Relaxed structures: UCo2Ni2Sn

Biaxial strain was applied to UCo2Ni2Sn in the (100) plane. Positive strain is tensile. Indices refer to the conventional cell of the ordered crystal (Imm2). On the cubic axes of the simpler crystal in which Ni and Co aren't told apart, (100) is of the type {110}. The atoms and the rest of the lattice relaxed, so that the only stress is the imposed one.

UCo2Ni2Sn (Imm2), unstable to distortion according to a learned potential, relaxed in PBEsol:
{"group": "Imm2", "cell": {"a": 4.797, "b": 4.95, "c": 6.898}, "sites": [["Co", "4d", 0, 0.2475, 0.6232], ["Ni", "4c", 0.2489, 0, 0.3759], ["Sn", "2b", 0, 0.5, 0.2486], ["U", "2a", 0, 0, 0.0033]]}

UCo2Ni2Sn (Imm2), +1.2% biaxial strain in the (100) plane, relaxed in PBEsol:
{"group": "Imm2", "cell": {"a": 4.736, "b": 5.009, "c": 6.981}, "sites": [["Co", "4d", 0, 0.248, 0.6226], ["Ni", "4c", 0.249, 0, 0.3759], ["Sn", "2b", 0, 0.5, 0.2462], ["U", "2a", 0, 0, 0.007]]}

UCo2Ni2Sn (Imm2), +2.4% biaxial strain in the (100) plane, relaxed in PBEsol:
{"group": "Imm2", "cell": {"a": 4.681, "b": 5.068, "c": 7.064}, "sites": [["Co", "4d", 0, 0.2488, 0.6219], ["Ni", "4c", 0.2491, 0, 0.3759], ["Sn", "2b", 0, 0.5, 0.244], ["U", "2a", 0, 0, 0.0104]]}

UCo2Ni2Sn (Imm2), +3.6% biaxial strain in the (100) plane, relaxed in PBEsol:
{"group": "Imm2", "cell": {"a": 4.632, "b": 5.128, "c": 7.146}, "sites": [["Co", "4d", 0, 0.2496, 0.6214], ["Ni", "4c", 0.2491, 0, 0.376], ["Sn", "2b", 0, 0.5, 0.2419], ["U", "2a", 0, 0, 0.0134]]}

UCo2Ni2Sn (Imm2), +3.6% biaxial strain in the (100) plane, other dimensions held, spin-polarized, relaxed in PBEsol (doubtful):
{"group": "Imm2", "cell": {"a": 4.797, "b": 5.128, "c": 7.146}, "sites": [["Co", "4d", 0, 0.2484, 0.6221], ["Ni", "4c", 0.2491, 0, 0.3759], ["Sn", "2b", 0, 0.5, 0.2451], ["U", "2a", 0, 0, 0.0089]]}
